Relaxed structures: CaPdAgZn

In CaPdAgZn, one Pd atom in 8 was replaced by Li, Cu or Pt. All runs used one cell of 32 atoms, in which the atoms and the lattice relaxed.

CaPdAgZn (R3m), relaxed in HSE06:
{"group": "R3m", "cell": {"a": 4.48, "c": 14.728}, "sites": [["Ag", "3a", 0, 0, 0.2065], ["Ca", "3a", 0, 0, 0.9998], ["Pd", "3a", 0, 0, 0.7953], ["Zn", "3a", 0, 0, 0.4829]]}

Li substituting for Pd in CaPdAgZn (R3m), 1 in 8, relaxed in r2SCAN:
{"group": "R3m", "cell": {"a": 8.888, "c": 29.204}, "sites": [["Ag", "3a", 0, 0, 0.4007], ["Ag", "3a", 0, 0, 0.8945], ["Ag", "9b", 0.0019, 0.5009, 0.3949], ["Ag", "9b", 0.1724, 0.3447, 0.2331], ["Ca", "3a", 0, 0, 0.5009], ["Ca", "3a", 0, 0, 0.9983], ["Ca", "9b", 0.0258, 0.5129, 0.0021], ["Ca", "9b", 0.1685, 0.337, 0.8327], ["Li", "3a", 0, 0, 0.608], ["Pd", "3a", 0, 0, 0.1008], ["Pd", "9b", 0.1675, 0.3349, 0.9342], ["Pd", "9b", 0.1677, 0.3354, 0.4365], ["Zn", "3a", 0, 0, 0.2559], ["Zn", "3a", 0, 0, 0.757], ["Zn", "9b", 0.0014, 0.5007, 0.7588], ["Zn", "9b", 0.1696, 0.3392, 0.5898]]}

Li substituting for Pd in CaPdAgZn (R3m), 1 in 8, relaxed in PBEsol:
{"group": "R3m", "cell": {"a": 8.835, "c": 28.714}, "sites": [["Ag", "3a", 0, 0, 0.1062], ["Ag", "3a", 0, 0, 0.5986], ["Ag", "9b", 0.0103, 0.5052, 0.1005], ["Ag", "9b", 0.1677, 0.3355, 0.9388], ["Ca", "3a", 0, 0, 0.0018], ["Ca", "3a", 0, 0, 0.4981], ["Ca", "9b", 0.0045, 0.5022, 0.5005], ["Ca", "9b", 0.1806, 0.3611, 0.331], ["Li", "3a", 0, 0, 0.3896], ["Pd", "3a", 0, 0, 0.899], ["Pd", "9b", 0.001, 0.5005, 0.3985], ["Pd", "9b", 0.0023, 0.5012, 0.8961], ["Zn", "3a", 0, 0, 0.2437], ["Zn", "3a", 0, 0, 0.7451], ["Zn", "9b", 0.0052, 0.5026, 0.7446], ["Zn", "9b", 0.1674, 0.3348, 0.5752]]}

Li substituting for Pd in CaPdAgZn (R3m), 1 in 8, relaxed in HSE06:
{"group": "R3m", "cell": {"a": 8.992, "c": 29.375}, "sites": [["Ag", "3a", 0, 0, 0.4011], ["Ag", "3a", 0, 0, 0.894], ["Ag", "9b", 0.0023, 0.5011, 0.3949], ["Ag", "9b", 0.1726, 0.3452, 0.233], ["Ca", "3a", 0, 0, 0.5008], ["Ca", "3a", 0, 0, 0.9984], ["Ca", "9b", 0.0267, 0.5133, 0.0022], ["Ca", "9b", 0.169, 0.3379, 0.8328], ["Li", "3a", 0, 0, 0.609], ["Pd", "3a", 0, 0, 0.1007], ["Pd", "9b", 0.1676, 0.3353, 0.4366], ["Pd", "9b", 0.1677, 0.3354, 0.9344], ["Zn", "3a", 0, 0, 0.2544], ["Zn", "3a", 0, 0, 0.7573], ["Zn", "9b", 0.0014, 0.5007, 0.7582], ["Zn", "9b", 0.1703, 0.3405, 0.59]]}

Cu substituting for Pd in CaPdAgZn (R3m), 1 in 8, relaxed in r2SCAN:
{"group": "R3m", "cell": {"a": 8.848, "c": 29.27}, "sites": [["Ag", "3a", 0, 0, 0.3965], ["Ag", "3a", 0, 0, 0.8966], ["Ag", "9b", 0.0006, 0.5003, 0.3963], ["Ag", "9b", 0.1705, 0.3411, 0.2313], ["Ca", "3a", 0, 0, 0.4986], ["Ca", "3a", 0, 0, 0.9997], ["Ca", "9b", 0.0039, 0.502, 0.0002], ["Ca", "9b", 0.1673, 0.3345, 0.8335], ["Cu", "3a", 0, 0, 0.5992], ["Pd", "3a", 0, 0, 0.1023], ["Pd", "9b", 0, 0.5, 0.1023], ["Pd", "9b", 0.1671, 0.3342, 0.9352], ["Zn", "3a", 0, 0, 0.2574], ["Zn", "3a", 0, 0, 0.7598], ["Zn", "9b", 0.0004, 0.5002, 0.7586], ["Zn", "9b", 0.0019, 0.5009, 0.26]]}

Cu substituting for Pd in CaPdAgZn (R3m), 1 in 8, relaxed in PBEsol:
{"group": "R3m", "cell": {"a": 8.797, "c": 28.788}, "sites": [["Ag", "3a", 0, 0, 0.1036], ["Ag", "3a", 0, 0, 0.6035], ["Ag", "9b", 0.0069, 0.5035, 0.1023], ["Ag", "9b", 0.1669, 0.3338, 0.9371], ["Ca", "3a", 0, 0, 0.0001], ["Ca", "3a", 0, 0, 0.5009], ["Ca", "9b", 0.001, 0.5005, 0.4995], ["Ca", "9b", 0.1686, 0.3373, 0.3328], ["Cu", "3a", 0, 0, 0.4001], ["Pd", "3a", 0, 0, 0.897], ["Pd", "9b", 0, 0.5, 0.897], ["Pd", "9b", 0.0006, 0.5003, 0.3974], ["Zn", "3a", 0, 0, 0.2413], ["Zn", "3a", 0, 0, 0.7432], ["Zn", "9b", 0.1668, 0.3337, 0.5756], ["Zn", "9b", 0.1675, 0.335, 0.0742]]}

Cu substituting for Pd in CaPdAgZn (R3m), 1 in 8, relaxed in HSE06:
{"group": "R3m", "cell": {"a": 8.962, "c": 29.381}, "sites": [["Ag", "3a", 0, 0, 0.3971], ["Ag", "3a", 0, 0, 0.8962], ["Ag", "9b", 0.0007, 0.5003, 0.3964], ["Ag", "9b", 0.1705, 0.3411, 0.2314], ["Ca", "3a", 0, 0, 0.4989], ["Ca", "3a", 0, 0, 0.9997], ["Ca", "9b", 0.006, 0.503, 0.0007], ["Ca", "9b", 0.1675, 0.3351, 0.8337], ["Cu", "3a", 0, 0, 0.6004], ["Pd", "3a", 0, 0, 0.1024], ["Pd", "9b", 0.1667, 0.3334, 0.436], ["Pd", "9b", 0.1673, 0.3346, 0.9354], ["Zn", "3a", 0, 0, 0.2566], ["Zn", "3a", 0, 0, 0.759], ["Zn", "9b", 0.0004, 0.5002, 0.758], ["Zn", "9b", 0.1671, 0.3341, 0.5925]]}

Pt substituting for Pd in CaPdAgZn (R3m), 1 in 8, relaxed in r2SCAN:
{"group": "R3m", "cell": {"a": 8.857, "c": 29.279}, "sites": [["Ag", "3a", 0, 0, 0.1029], ["Ag", "3a", 0, 0, 0.6046], ["Ag", "9b", 0.0008, 0.5004, 0.6029], ["Ag", "9b", 0.1684, 0.3369, 0.4374], ["Ca", "3a", 0, 0, 0.5004], ["Ca", "3a", 0, 0, 0.9997], ["Ca", "9b", 0.0083, 0.5042, 0.0007], ["Ca", "9b", 0.1675, 0.3349, 0.8333], ["Pd", "3a", 0, 0, 0.8972], ["Pd", "9b", 0.1669, 0.3337, 0.7309], ["Pd", "9b", 0.1669, 0.3338, 0.2316], ["Pt", "3a", 0, 0, 0.3986], ["Zn", "3a", 0, 0, 0.2405], ["Zn", "3a", 0, 0, 0.7393], ["Zn", "9b", 0.0004, 0.5002, 0.2408], ["Zn", "9b", 0.1671, 0.3343, 0.0739]]}

Pt substituting for Pd in CaPdAgZn (R3m), 1 in 8, relaxed in PBEsol:
{"group": "R3m", "cell": {"a": 8.807, "c": 28.791}, "sites": [["Ag", "3a", 0, 0, 0.3952], ["Ag", "3a", 0, 0, 0.8971], ["Ag", "9b", 0.003, 0.5015, 0.8959], ["Ag", "9b", 0.167, 0.3339, 0.7304], ["Ca", "3a", 0, 0, 0.0006], ["Ca", "3a", 0, 0, 0.4997], ["Ca", "9b", 0.0014, 0.5007, 0.5004], ["Ca", "9b", 0.1706, 0.3412, 0.333], ["Pd", "3a", 0, 0, 0.1035], ["Pd", "9b", 0.0002, 0.5001, 0.6031], ["Pd", "9b", 0.0006, 0.5003, 0.1025], ["Pt", "3a", 0, 0, 0.6018], ["Zn", "3a", 0, 0, 0.2595], ["Zn", "3a", 0, 0, 0.7588], ["Zn", "9b", 0.0005, 0.5002, 0.2586], ["Zn", "9b", 0.1669, 0.3337, 0.0914]]}

Pt substituting for Pd in CaPdAgZn (R3m), 1 in 8, relaxed in HSE06:
{"group": "R3m", "cell": {"a": 8.956, "c": 29.438}, "sites": [["Ag", "3a", 0, 0, 0.3952], ["Ag", "3a", 0, 0, 0.8974], ["Ag", "9b", 0.0032, 0.5016, 0.8961], ["Ag", "9b", 0.1671, 0.3341, 0.7307], ["Ca", "3a", 0, 0, 0.0006], ["Ca", "3a", 0, 0, 0.4997], ["Ca", "9b", 0.0017, 0.5008, 0.5003], ["Ca", "9b", 0.1714, 0.3427, 0.3328], ["Pd", "3a", 0, 0, 0.1031], ["Pd", "9b", 0.0005, 0.5002, 0.6027], ["Pd", "9b", 0.0006, 0.5003, 0.102], ["Pt", "3a", 0, 0, 0.6011], ["Zn", "3a", 0, 0, 0.2599], ["Zn", "3a", 0, 0, 0.759], ["Zn", "9b", 0.0016, 0.5008, 0.2589], ["Zn", "9b", 0.1669, 0.3338, 0.0919]]}
